Relaxed structures: Ta3PbS6

One point defect at a time was put into Ta3PbS6: Pb-on-S antisite; Ta vacancy (site 2 of 2). The perfect cell has 40 atoms. Its lattice was held, and the atoms relaxed.

A neutral Pb-on-S antisite in Ta3PbS6 (P63/mcm), 40-atom cell, relaxed in r2SCAN:
40
Lattice="5.8058 0 0 -2.9029 5.0279 0 0 0 29.8993" pbc="T T T"
Pb 2.47 0 1.353
S -0.7 1.724 2.34
S 2.203 3.304 2.34
Ta 0.214 0 3.873
Ta 3.191 1.654 3.923
Ta 0.288 3.374 3.923
S 2.176 0 5.387
S -0.701 1.702 5.451
S 2.202 3.325 5.451
Pb 0.203 0 7.687
S 3.961 0 9.732
S 1.098 1.705 9.75
S -1.805 3.323 9.75
Ta 0.112 0 11.287
Ta 3.014 1.675 11.291
Ta 0.111 3.353 11.291
S 3.955 0 12.819
S 1.084 1.69 12.837
S -1.819 3.338 12.837
Pb 0.017 0 14.984
S 1.889 0 17.141
S 4.757 1.692 17.123
S 1.854 3.336 17.123
Ta 5.73 0 18.671
Ta 2.827 1.675 18.671
Ta -0.076 3.353 18.671
S 1.871 0 20.226
S 4.748 1.697 20.207
S 1.845 3.331 20.207
Pb 5.623 0 22.356
S 3.565 0 24.495
S 0.686 1.697 24.522
S 3.588 3.331 24.522
Ta 5.511 0 26.053
Ta 2.607 1.674 26.058
Ta -0.296 3.354 26.058
S 3.551 0 27.57
S 0.675 1.697 27.612
S 3.578 3.331 27.612
Pb 5.474 0 29.727

A neutral Pb-on-S antisite in Ta3PbS6 (P63/mcm), 40-atom cell, relaxed in PBEsol:
40
Lattice="5.7408 0 0 -2.8704 4.9716 0 0 0 29.6971" pbc="T T T"
Pb 2.452 0 1.348
S -0.701 1.703 2.3
S 2.169 3.269 2.3
Ta 0.225 0 3.831
Ta 3.146 1.644 3.887
Ta 0.275 3.328 3.887
S 2.155 0 5.365
S -0.692 1.675 5.412
S 2.178 3.296 5.412
Pb 0.202 0 7.621
S 3.911 0 9.65
S 1.085 1.69 9.668
S -1.785 3.282 9.668
Ta 0.109 0 11.205
Ta 2.978 1.656 11.212
Ta 0.107 3.316 11.212
S 3.907 0 12.742
S 1.07 1.673 12.76
S -1.8 3.299 12.76
Pb 0.014 0 14.883
S 1.865 0 17.015
S 4.697 1.675 16.997
S 1.826 3.297 16.997
Ta 5.661 0 18.548
Ta 2.791 1.657 18.548
Ta -0.08 3.315 18.548
S 1.848 0 20.105
S 4.689 1.68 20.088
S 1.818 3.291 20.088
Pb 5.56 0 22.209
S 3.53 0 24.327
S 0.686 1.679 24.349
S 3.556 3.292 24.349
Ta 5.456 0 25.887
Ta 2.585 1.656 25.89
Ta -0.285 3.316 25.89
S 3.513 0 27.411
S 0.678 1.681 27.445
S 3.548 3.291 27.445
Pb 5.423 0 29.529

A neutral Ta vacancy (site 2 of 2) in Ta3PbS6 (P63/mcm), 40-atom cell, relaxed in r2SCAN:
{"group": "P-6", "cell": {"a": 5.806, "c": 29.899}, "sites": [["Pb", "2g", 0, 0, 0.123], ["Pb", "2g", 0, 0, 0.3755], ["S", "6l", 0, 0.3363, 0.4483], ["S", "6l", 0.0001, 0.6649, 0.1992], ["S", "6l", 0.3336, 0.0142, 0.0511], ["S", "6l", 0.3364, 0.3364, 0.3024], ["Ta", "1a", 0, 0, 0], ["Ta", "1b", 0, 0, 0.5], ["Ta", "1d", "1/3", "2/3", 0.5], ["Ta", "1e", "2/3", "1/3", 0], ["Ta", "1f", "2/3", "1/3", 0.5], ["Ta", "2g", 0, 0, 0.2508], ["Ta", "2h", "1/3", "2/3", 0.2507], ["Ta", "2i", "2/3", "1/3", 0.2507]]}

A neutral Ta vacancy (site 2 of 2) in Ta3PbS6 (P63/mcm), 40-atom cell, relaxed in PBEsol:
{"group": "P-6", "cell": {"a": 5.741, "c": 29.697}, "sites": [["Pb", "2g", 0, 0, 0.1223], ["Pb", "2g", 0, 0, 0.3753], ["S", "6l", 0.0001, 0.6652, 0.1986], ["S", "6l", 0.3336, 0.0086, 0.0514], ["S", "6l", 0.3367, 0, 0.4479], ["S", "6l", 0.3372, 0.3371, 0.3028], ["Ta", "1a", 0, 0, 0], ["Ta", "1b", 0, 0, 0.5], ["Ta", "1d", "1/3", "2/3", 0.5], ["Ta", "1e", "2/3", "1/3", 0], ["Ta", "1f", "2/3", "1/3", 0.5], ["Ta", "2g", 0, 0, 0.2508], ["Ta", "2h", "1/3", "2/3", 0.2505], ["Ta", "2i", "2/3", "1/3", 0.2505]]}
